Relaxed structures: AgInO2

Films of AgInO2 with (11-20) faces were cut to different thicknesses. Each has the bulk's composition, and bare surfaces. The in-plane lattice was held at the bulk's, and all atoms relaxed.

The (11-20) surface of AgInO2 (R-3m), 4.9 Å film, relaxed in PBEsol (VASP):
12
Lattice="6.5527 0 0 -1.6474 5.447 0 0 0 16.2855" pbc="T T F"
O 3.792 1.953 6.506
O 1.114 3.494 6.506
In 3.276 0 6.599
Ag -0.824 2.724 6.685
Ag 0 0 8.143
O 1.901 0.656 8.143
In 2.453 2.724 8.143
O 3.004 4.791 8.143
Ag -0.824 2.724 9.601
In 3.276 0 9.687
O 3.792 1.953 9.78
O 1.114 3.494 9.78

The (11-20) surface of AgInO2 (R-3m), 6.6 Å film, relaxed in PBEsol (VASP):
16
Lattice="6.5527 0 0 -1.6474 5.447 0 0 0 17.9283" pbc="T T F"
O 3.8 1.944 6.455
O 1.105 3.503 6.455
In 3.276 0 6.705
Ag -0.824 2.724 6.669
In 2.453 2.724 7.978
O 1.938 0.642 8.232
O 2.968 4.805 8.232
Ag 0 0 8.285
Ag -0.824 2.724 9.643
O 3.791 2.082 9.696
O 1.114 3.365 9.696
In 3.276 0 9.95
In 2.453 2.724 11.224
Ag 0 0 11.259
O 1.928 0.78 11.474
O 2.977 4.667 11.474

The (11-20) surface of AgInO2 (R-3m), 8.2 Å film, relaxed in PBEsol (VASP):
20
Lattice="6.5527 0 0 -1.6474 5.447 0 0 0 19.5711" pbc="T T F"
O 3.799 1.954 6.494
O 1.107 3.493 6.494
In 3.276 0 6.634
Ag -0.824 2.724 6.739
In 2.453 2.724 8.065
O 1.931 0.629 8.174
O 2.974 4.818 8.174
Ag 0 0 8.254
In 3.276 0 9.786
O 3.742 2.121 9.786
Ag -0.824 2.724 9.786
O 1.163 3.326 9.786
Ag 0 0 11.317
O 1.931 0.629 11.397
O 2.974 4.818 11.397
In 2.453 2.724 11.507
Ag -0.824 2.724 12.832
In 3.276 0 12.937
O 3.799 1.954 13.077
O 1.107 3.493 13.077

The (11-20) surface of AgInO2 (R-3m), 9.9 Å film, relaxed in PBEsol (VASP):
24
Lattice="6.5527 0 0 -1.6474 5.447 0 0 0 21.2138" pbc="T T F"
O 3.798 1.949 6.478
O 1.107 3.498 6.478
In 3.276 0 6.671
Ag -0.824 2.724 6.727
In 2.453 2.724 8.024
O 1.934 0.629 8.21
O 2.971 4.818 8.21
Ag 0 0 8.305
O 3.754 2.121 9.736
Ag -0.824 2.724 9.75
O 1.151 3.326 9.736
In 3.276 0 9.854
In 2.453 2.724 11.36
Ag 0 0 11.464
O 1.975 0.602 11.477
O 2.931 4.845 11.477
Ag -0.824 2.724 12.909
O 3.795 2.095 13.004
O 1.111 3.352 13.004
In 3.276 0 13.19
Ag 0 0 14.487
In 2.453 2.724 14.543
O 1.931 0.775 14.736
O 2.975 4.672 14.736
